Trigonal ZrSn2S6 from first principles

This crystal was modelled from ZrSn2Se6 (P-3m1; itself made from SnSe2 by substitution) by replacing Se by S.

Structure relaxed by r2SCAN+D3(BJ) in the program VASP. Also run on that structure: the hybrid HSE06+D3(BJ) (VASP) and the hybrid N12-SX (VASP). Relaxed separately: rev-vdW-DF2 (VASP).

Computing times, on virtual CPUs of a shared Intel Xeon server
Method | k-points | One run
r2SCAN+D3(BJ) (VASP) | 7×7×2 | 3.1 min on 1 CPU
rev-vdW-DF2 (VASP) | 7×7×2 | 2.6 min on 1 CPU
r2SCAN+rVV10 (VASP) | 7×7×2 | 27 min on 1 CPU
HSE06+D3(BJ) (VASP) | 4×4×1 | 3.5 min on 4 CPUs
N12-SX (VASP) | 4×4×1 | 3.2 min on 4 CPUs
One run is the wall time to compute the 9-atom cell from scratch, at fixed geometry with those k-points, plus any analysis of its bands, orbitals and charges, which differs between methods.

The formation energy's elemental references include the S8 molecule. N12-SX is a screened hybrid of the Minnesota family, on a nonseparable gradient form that was fitted to molecules and solids.

{"space_group": "P-3m1 (No. 164)", "abc_angstrom": [3.663, 3.663, 17.694], "angles": [90, 90, 120], "sites": [["S", "2d", 0.6667, 0.3333, 0.0852], ["S", "2d", 0.6667, 0.3333, 0.4183], ["S", "2d", 0.3333, 0.6667, 0.2502], ["Zr", "1b", 0, 0, 0.5], ["Sn", "2c", 0, 0, 0.1677]]}

Zr has 6 S at 2.56 Å; Sn has 6 S at 2.57 Å.

Property | Method and value
Band gap (eV) | r2SCAN+D3(BJ) gives 1.35, HSE06+D3(BJ) gives 1.87, rev-vdW-DF2 gives 0.90, N12-SX gives 1.95
Formation energy (eV/atom) | r2SCAN+D3(BJ) gives −1.010, rev-vdW-DF2 gives −0.913
Volume per atom (Å³) | r2SCAN+D3(BJ) gives 22.84, rev-vdW-DF2 gives 22.79
Bulk modulus (GPa) | r2SCAN+D3(BJ) gives 37, rev-vdW-DF2 gives 36
Harmonic-mean electron mass (m_e) | r2SCAN+D3(BJ) gives 0.667
Harmonic-mean hole mass (m_e) | r2SCAN+D3(BJ) gives 1.00
Shear modulus (GPa) | r2SCAN+D3(BJ) gives 24, rev-vdW-DF2 gives 23

In r2SCAN+D3(BJ) the gap is indirect; the valence edge is mainly S p.

At 0 K, rev-vdW-DF2 finds no imaginary vibration at the zone centre.